Tetragonal Ba4LiAg3Cu4As8 from first principles

This crystal was built from BaAgCuSb2 (P4/nmm) by replacing Sb by As, then replacing 25% of the Ag by Li in an ordered pattern.

Our DFT code relaxed the cell in r2SCAN, with our DFT code's soft PAW datasets, plane waves to 500 eV, Gaussian smearing of 0.1 eV. A copy was also relaxed with the hybrid HSE06 (our DFT code) and PBEsol (our DFT code).

Computing times, on virtual CPUs of a shared AMD EPYC server
Method | k-points | One run
r2SCAN (our DFT code) | 5×5×5 | 2.3 min on 2 CPUs
PBEsol (our DFT code) | 5×5×5 | 2.6 min on 1 CPU
r2SCAN+SOC (our DFT code) | 5×5×5 | 3.8 min on 8 CPUs
MS0 (VASP) | 5×5×5 | not given
HSE06 (our DFT code) | 5×5×5 | 2 min on 16 CPUs
One run is the wall time to compute the 20-atom cell from scratch, at fixed geometry with those k-points, plus any analysis of its bands, orbitals and charges, which differs between methods.

HSE06 tends to make a metal's bands too wide and its moments too large, so a GGA is often nearer to measurement. The density of states is a broadened average over interpolated bands, and can be 20% or more from the value at the Fermi level itself. The k-mesh alone can make changes of about 3% in the density of states, so its trend here is hardly resolved.

data_Ba4LiAg3Cu4As8
_symmetry_space_group_name_H-M 'I-42m'
_symmetry_Int_Tables_number 121
_cell_length_a 6.377
_cell_length_b 6.377
_cell_length_c 20.961
_cell_angle_alpha 90
_cell_angle_beta 90
_cell_angle_gamma 90
loop_
_atom_site_label
_atom_site_fract_x
_atom_site_fract_y
_atom_site_fract_z
Cu1 0.2508 0.2508 0.1943
Li1 0 0 0
Ag1 0 0 0.5
Ag2 0 0.5 0
As1 0 0 0.2496
As2 0 0.5 0.25
As3 0.2466 0.2466 0.074
Ba1 0.2487 0.2487 0.3729

Method | Formation energy (eV/atom) | Volume per atom (Å³) | Bulk modulus (GPa) | Density of states within 0.4 eV of E_F (states/eV per atom)
r2SCAN | −0.668 | 21.31 | n/a | 0.38
HSE06 | −0.646 | 21.37 | n/a | 0.29
PBEsol | −0.603 | 20.47 | 73 | 0.37

It has no band gap in r2SCAN, and the states at the Fermi level are mainly As p. It has none in HSE06 either.

At 0 K, the machine-learned potential SevenNet-0 finds no imaginary vibration in a supercell of 80 atoms. Its r2SCAN energy of mixing from BaAgCuAs2 and BaLiCuAs2 in the P4/nmm structure is −6 meV/atom.